Relaxed structures: ZrVS4

Films of ZrVS4 with (010) faces were cut to different thicknesses. Each has the bulk's composition, and bare surfaces. Indices refer to the conventional cell of the ordered crystal (Pc). The in-plane lattice was held at the bulk's, and all atoms relaxed.

ZrVS4 (Pc), spin-polarized, relaxed in r2SCAN:
{"group": "Pc", "cell": {"a": 6.055, "b": 6.096, "c": 6.309, "beta": 100.01}, "sites": [["S", "2a", 0.0832, 0.0676, 0.3611], ["S", "2a", 0.4229, 0.4838, 0.9771], ["S", "2a", 0.5548, 0.0073, 0.0109], ["S", "2a", 0.9466, 0.4082, 0.6573], ["V", "2a", 0.2839, 0.1837, 0.7054], ["Zr", "2a", 0.7087, 0.3136, 0.2883]]}

The (010) surface of ZrVS4 (Pc), 6.0 Å film, spin-polarized, relaxed in r2SCAN:
12
Lattice="6.3086 -0.0259 0 -1.0269 5.9671 0 0 0 18.8099" pbc="T T F"
S 5.224 5.797 6.69
S 2.682 3.128 6.918
V 4.161 4.647 8.101
Zr 1.398 1.612 8.211
S 5.536 2.787 8.509
S 2.126 5.792 8.826
S 5.28 5.779 9.984
S 2.382 2.8 10.301
Zr 4.552 1.599 10.599
V 1.007 4.66 10.709
S -0.472 3.141 11.892
S 2.07 5.81 12.12

The (010) surface of ZrVS4 (Pc), 6.0 Å film, spin-polarized, relaxed in PBEsol:
12
Lattice="6.2103 0.0012 0 -0.9858 5.8511 0 0 0 18.8099" pbc="T T F"
S 5.216 5.712 6.68
S 2.654 3.125 6.988
V 4.132 4.592 8.106
Zr 1.341 1.556 8.206
S 5.412 2.743 8.498
S 2.143 5.681 8.859
S 5.249 5.681 9.951
S 2.307 2.743 10.312
Zr 4.446 1.556 10.604
V 1.027 4.592 10.704
S -0.451 3.125 11.822
S 2.111 5.712 12.13

The (010) surface of ZrVS4 (Pc), 12.0 Å film, spin-polarized, relaxed in r2SCAN:
24
Lattice="6.3086 -0.0259 0 -1.0269 5.9671 0 0 0 24.8272" pbc="T T F"
S 5.493 0.548 6.441
S 2.926 3.329 6.834
Zr 0.981 1.899 7.736
V 4.306 4.805 7.818
S 0.24 5.447 8.35
S 5.41 2.887 9.077
S 3.174 5.415 9.6
S 2.151 2.305 9.795
V 0.963 4.217 10.312
Zr 4.21 1.551 11.211
S 2.116 0.091 11.861
S -0.28 3.154 12.084
S 2.875 3.141 12.743
S 5.27 0.078 12.966
Zr 1.056 1.564 13.616
V 4.117 4.204 14.516
S 5.306 2.292 15.032
S 0.02 5.428 15.228
S 2.256 2.9 15.75
S 3.395 5.434 16.477
V 1.151 4.818 17.009
Zr 4.136 1.886 17.091
S -0.229 3.342 17.993
S 2.338 0.561 18.387

The (010) surface of ZrVS4 (Pc), 12.0 Å film, spin-polarized, relaxed in PBEsol:
24
Lattice="6.2103 0.0012 0 -0.9858 5.8511 0 0 0 24.8272" pbc="T T F"
S 5.41 0.605 6.531
S 2.963 3.233 6.894
Zr 0.974 1.917 7.782
V 4.266 4.729 7.886
S 0.297 5.313 8.354
S 5.322 2.889 9.17
S 3.099 5.301 9.656
S 2.108 2.243 9.859
V 0.966 4.134 10.316
Zr 4.166 1.531 11.22
S 2.033 0.092 11.811
S -0.257 3.125 12.095
S 2.848 3.126 12.733
S 5.138 0.092 13.016
Zr 1.061 1.53 13.607
V 4.071 4.135 14.511
S 5.213 2.244 14.968
S -0.006 5.301 15.171
S 2.217 2.888 15.657
S 3.403 5.314 16.473
V 1.161 4.729 16.941
Zr 4.079 1.918 17.046
S -0.142 3.233 17.934
S 2.305 0.605 18.296

The (010) surface of ZrVS4 (Pc), 18.1 Å film, spin-polarized, relaxed in r2SCAN:
36
Lattice="6.3086 -0.0259 0 -1.0269 5.9671 0 0 0 30.8444" pbc="T T F"
S 5.509 0.551 6.425
S 2.952 3.372 6.852
Zr 0.972 1.912 7.726
V 4.317 4.833 7.834
S 0.248 5.474 8.379
S 5.414 2.917 9.092
S 3.186 5.466 9.554
S 2.129 2.325 9.768
V 0.968 4.232 10.4
Zr 4.189 1.641 11.207
S 2.122 0.161 11.832
S -0.425 3.311 12.195
S 2.764 3.341 12.529
S 5.261 0.216 12.906
Zr 1.053 1.639 13.52
V 4.286 4.157 14.323
S -0.036 5.375 14.968
S 2.626 2.547 15.406
S 5.78 2.534 15.439
S 3.118 5.362 15.877
V 1.131 4.17 16.521
Zr 4.207 1.626 17.325
S 2.106 0.229 17.938
S -0.39 3.354 18.316
S 2.729 3.299 18.649
S 5.277 0.148 19.012
Zr 1.035 1.654 19.637
V 4.123 4.219 20.444
S 5.283 2.312 21.077
S 0.031 5.479 21.29
S 2.26 2.93 21.752
S 3.403 5.461 22.465
V 1.163 4.846 23.01
Zr 4.126 1.899 23.118
S -0.202 3.385 23.992
S 2.355 0.564 24.42

The (010) surface of ZrVS4 (Pc), 18.1 Å film, spin-polarized, relaxed in PBEsol:
36
Lattice="6.2103 0.0012 0 -0.9858 5.8511 0 0 0 30.8444" pbc="T T F"
S 5.417 0.605 6.56
S 2.972 3.255 6.976
Zr 0.963 1.919 7.809
V 4.28 4.754 7.954
S 0.307 5.338 8.434
S 5.342 2.915 9.238
S 3.109 5.354 9.686
S 2.091 2.264 9.877
V 0.993 4.161 10.433
Zr 4.146 1.618 11.273
S 1.985 0.196 11.77
S -0.411 3.287 12.236
S 2.709 3.333 12.555
S 5.112 0.241 13.034
Zr 1.043 1.616 13.552
V 4.269 4.076 14.322
S 0.052 5.234 14.903
S 2.64 2.505 15.372
S 5.745 2.505 15.472
S 3.158 5.235 15.942
V 1.164 4.075 16.522
Zr 4.148 1.617 17.292
S 2.007 0.24 17.811
S -0.396 3.333 18.289
S 2.694 3.288 18.608
S 5.09 0.196 19.074
Zr 1.041 1.617 19.571
V 4.098 4.161 20.411
S 5.197 2.264 20.968
S 0.004 5.354 21.159
S 2.237 2.914 21.606
S 3.412 5.339 22.411
V 1.175 4.753 22.89
Zr 4.068 1.92 23.036
S -0.133 3.255 23.869
S 2.312 0.604 24.285
